Computed properties of Ti2AgAl5 (P2)

This crystal was modelled from Ti2NiAl5 (P2; itself made from Al by substitution) by replacing Ni by Ag.

How was it computed?
The geometry is from PBEsol (VASP, 450 eV cutoff) under symmetry constraints. Values from the machine-learned potential PET-OMat-S and r2SCAN (VASP) follow a separate relaxation.

Computing times, on virtual CPUs of a shared server
Method | k-points | One run
PBEsol (VASP) | 9×7×8 | 4.1 min on 1 CPU
r2SCAN (VASP) | 9×7×8 | 2.6 min on 8 CPUs
PET-OMat-S | n/a | under 1 s on 1 CPU
One run is the wall time to compute the 8-atom cell from scratch, at fixed geometry with those k-points, plus any analysis of its bands, orbitals and charges, which differs between methods.

The density of states is a broadened average over interpolated bands, and can be 20% or more from the value at the Fermi level itself.

What does the calculation predict?
Property | PBEsol | PET-OMat-S | r2SCAN
Formation energy (eV/atom) | −0.164 | −0.156 | n/a
Volume per atom (Å³) | 16.12 | 16.56 | 16.25
Bulk modulus (GPa) | n/a | 96 | n/a
Density of states at E_F (states/eV per atom) | 0.65 | n/a | 0.59

It has no band gap in PBEsol, and the states at the Fermi level are mainly Ti d. The force field EAM disagrees on the bulk modulus, giving 70 GPa.

What is known of its stability?
At 0 K, PET-OMat-S finds no imaginary vibration in a supercell of 64 atoms.

Where are the atoms?
Monoclinic, P2 (No. 3), with a = 4.924 Å, b = 5.582 Å, c = 4.940 Å, β = 108.2°
Al 1a (0, 0.989, 0), 1c (1/2, 0.749, 0), 1b (0, 0.250, 1/2), 1c (1/2, 0.262, 0), 1d (1/2, 0.005, 1/2)
Ti 1d (1/2, 0.514, 1/2), 1b (0, 0.742, 1/2)
Ag 1a (0, 0.490, 0)